Computed properties of AsTaS4 (Cmmm)

AsTaS4 was built from SbTaO4 (Cmmm; itself made from NbO2 by substitution) by replacing Sb by As, then replacing O by S.

We optimised the atoms and lattice with plane-wave PBEsol in Quantum ESPRESSO, keeping the symmetry. For comparison we relaxed it with the machine-learned potential MACE-MPA-0.

Computing times, on virtual CPUs of a shared server
Method | k-points | One run
PBEsol (Quantum ESPRESSO) | 7×7×10 | 2.3 min on 4 CPUs
LAK (VASP) | 7×7×10 | not given
MACE-MPA-0 | n/a | under 1 s on 1 CPU
One run is the wall time to compute the 6-atom cell from scratch, at fixed geometry with those k-points, plus any analysis of its bands, orbitals and charges, which differs between methods.

A machine-learned potential finds that this structure, once disturbed, distorts and gains at least 77 meV per atom. The density of states is a broadened average over interpolated bands, and can be 20% or more from the value at the Fermi level itself. The formation energy's elemental references include the S8 molecule.

{"space_group": "Cmmm (No. 65)", "abc_angstrom": [8.289, 8.447, 3.533], "angles": [90, 90, 90], "sites": [["S", "4g", 0.2919, 0, 0], ["S", "4j", 0, 0.1967, 0.5], ["As", "2c", 0, 0.5, 0.5], ["Ta", "2a", 0, 0, 0]]}

Method | Formation energy (eV/atom) | Volume per atom (Å³) | Density of states at E_F (states/eV per atom) | Highest phonon at Γ (cm⁻¹)
PBEsol | −0.452 | 20.61 | 0.24 | n/a
MACE-MPA-0 | −0.435 | 21.52 | n/a | 361

It has no band gap in PBEsol, and the states at the Fermi level are mainly S p.

At 0 K, local-orbital PBE in the program CP2K finds it unstable, with imaginary vibration at the zone centre (down to 126i cm⁻¹).